TaNb2Co8Al (Cm)

This crystal was modelled from Ta3Co8Al (C2/m; itself made from TaCo3 by substitution) by replacing 66.7% of the Ta by Nb in an ordered pattern.

We optimised the atoms and lattice with plane-wave PBE in VASP, keeping the symmetry. For comparison we relaxed it with the machine-learned potential MACE-MPA-0.

Computing times, on virtual CPUs of a shared server
Method | k-points | One run
PBE (VASP) | 7×7×5 | 1.7 min on 6 CPUs
MACE-MPA-0 | n/a | under 1 s on 1 CPU
One run is the wall time to compute the 12-atom cell from scratch, at fixed geometry with those k-points, plus any analysis of its bands, orbitals and charges, which differs between methods.

The density of states is a broadened average over interpolated bands, and can be 20% or more from the value at the Fermi level itself. The properties listed below are for a state with no moment on Co.

data_TaNb2Co8Al
_symmetry_space_group_name_H-M 'Cm'
_symmetry_Int_Tables_number 8
_cell_length_a 8.817
_cell_length_b 5.334
_cell_length_c 6.799
_cell_angle_alpha 90
_cell_angle_beta 112.58
_cell_angle_gamma 90
loop_
_atom_site_label
_atom_site_fract_x
_atom_site_fract_y
_atom_site_fract_z
Al1 0.5006 0 0.0001
Co1 0.2504 0.25 0.9995
Co2 0.4712 0.234 0.6724
Co3 0.7103 0 0.6716
Co4 0.0279 0.2665 0.3275
Co5 0.2894 0 0.3276
Nb1 0.0009 0 0.0011
Ta1 0.2032 0 0.6406
Nb2 0.7963 0 0.3602

Method | Formation energy (eV/atom) | Volume per atom (Å³) | Bulk modulus (GPa) | Density of states within 0.4 eV of E_F (states/eV per atom)
PBE | −0.265 | 12.30 | n/a | 0.73
MACE-MPA-0 | −0.222 | 12.42 | 226 | n/a

It has no band gap in PBE, and the states at the Fermi level are mainly Co d.

At 0 K, MACE-MPA-0 finds no imaginary vibration in a supercell of 48 atoms.